Hexagonal W3ReSe8 from first principles

W3ReSe8 was modelled from W3MoSe8 (P-6m2; itself made from WSe2 by substitution) by replacing Mo by Re.

The geometry is from PBE+D3(BJ) (420 eV cutoff) under symmetry constraints. Single-point runs followed with r2SCAN.

Computing times, on virtual CPUs of a shared Intel Xeon (Granite Rapids) server
Method | k-points | One run
PBE+D3(BJ) | 11×11×1 | 2.7 min on 2 CPUs
r2SCAN | 11×11×1 | 7.5 min on 1 CPU
One run is the wall time to compute the 12-atom cell from scratch, at fixed geometry with those k-points, plus any analysis of its bands, orbitals and charges, which differs between methods.

A machine-learned potential finds that this structure, once disturbed, distorts and gains at least 16 meV per atom. The density of states is a broadened average over interpolated bands, and can be 20% or more from the value at the Fermi level itself. The spins were started parallel, and another order may lie lower.

data_W3ReSe8
_symmetry_space_group_name_H-M 'P-6m2'
_symmetry_Int_Tables_number 187
_cell_length_a 3.276
_cell_length_b 3.276
_cell_length_c 25.463
_cell_angle_alpha 90
_cell_angle_beta 90
_cell_angle_gamma 120
loop_
_atom_site_label
_atom_site_fract_x
_atom_site_fract_y
_atom_site_fract_z
Se1 0.6667 0.3333 0.3174
Se2 0 0 0.0662
Se3 0.6667 0.3333 0.1849
Se4 0 0 0.4345
Re1 0.6667 0.3333 0.5
W1 0 0 0.2511
W2 0.6667 0.3333 0

Formation energy (eV/atom): PBE+D3(BJ) gives −0.440
Spin moment per atom (μB): PBE+D3(BJ) gives 0.04, r2SCAN gives 0.08
Volume per atom (Å³): PBE+D3(BJ) gives 19.72
Bulk modulus (GPa): PBE+D3(BJ) gives 51
Density of states within 0.4 eV of E_F (states/eV per atom): PBE+D3(BJ) gives 0.25, r2SCAN gives 0.18
Shear modulus (GPa): PBE+D3(BJ) gives 39

It has no band gap in PBE+D3(BJ), and the states at the Fermi level are mainly Re d.

At 0 K, PBE+D3(BJ) finds no imaginary vibration at the zone centre.